Computed properties of PtGaGe (F-43m)

PtGaGe was modelled from CoGaGe (F-43m) by replacing Co by Pt.

How was it computed?
We optimised the atoms and lattice with plane-wave r2SCAN in our DFT code, keeping the symmetry. For comparison we relaxed it with the hybrid HSE06 (our DFT code).

Computing times, on virtual CPUs of a shared AMD EPYC server
Method | k-points | One run
r2SCAN (our DFT code) | 12×12×12 | 27 s on 1 CPU
OFR2 (VASP) | 12×12×12 | not given
r2SCAN+rVV10 (our DFT code) | 12×12×12 | 13 s on 1 CPU
HSE06 (our DFT code) | 10×10×10 | 39 s on 4 CPUs
HISS (our DFT code) | 10×10×10 | 35 s on 4 CPUs
One run is the wall time to compute the 3-atom cell from scratch, at fixed geometry with those k-points, plus any analysis of its bands, orbitals and charges, which differs between methods.

The plasma energy is the unscreened one, from the bands' slopes on the Fermi surface, which was sampled on a fine grid of its own, and not on the k-mesh. It is not the plasmon's energy, which is shifted by transitions between bands. Among metals that have been measured, Drude fits to optical data mostly come within 10% of such values for simple and noble metals. They are up to about 40% lower for transition metals and their compounds, and lower still for strongly correlated ones. Spin-orbit coupling can matter with Pt: in tests on metals with 5d elements, it lowered the plasma energy by 5% typically and 17% at most. The resistivity is only the part that phonons cause in a perfect, ordered crystal, by the Boltzmann equation with harmonic phonons and no thermal expansion. ABINIT's is scaled to our DFT code's PBEsol plasma energy. In tests, half of 74 compounds measured 1.1 to 2 times r2SCAN's value, or 1.2 to 2.1 times PBEsol's, in part from their defects. A quarter measured more, carbides often several times as much, and a few about a third less than was computed. Spin-orbit coupling is left out, and can matter with Pt: in tests with Ta, W, Re, Ir and Pt, leaving it out put the resistivity 4 to 36% low. HSE06 tends to make a metal's bands too wide and its moments too large, so a GGA is often nearer to measurement.

Where are the atoms?
The crystal is cubic (F-43m). Its primitive cell in fractional coordinates:
a, b, c = 4.219, 4.219, 4.219 Å; α, β, γ = 60°, 60°, 60°
Pt 0 0 0
Ga 0.75 0.75 0.75
Ge 0.25 0.25 0.25

What is known of its stability?
At 0 K, r2SCAN finds no imaginary vibration in a supercell of 192 atoms.

What does the calculation predict?
Property | r2SCAN | HSE06
Formation energy (eV/atom) | −0.485 | −0.568
Volume per atom (Å³) | 17.70 | 17.71
Resistivity from phonons at 300 K (mean over directions), in μΩ cm | 14.6 | n/a
Drude plasma energy (mean over directions), in eV | 6.96 | n/a

It has no band gap in r2SCAN, and the states at the Fermi level are mainly Ge p and Ga p. It has none in HSE06 or HISS either.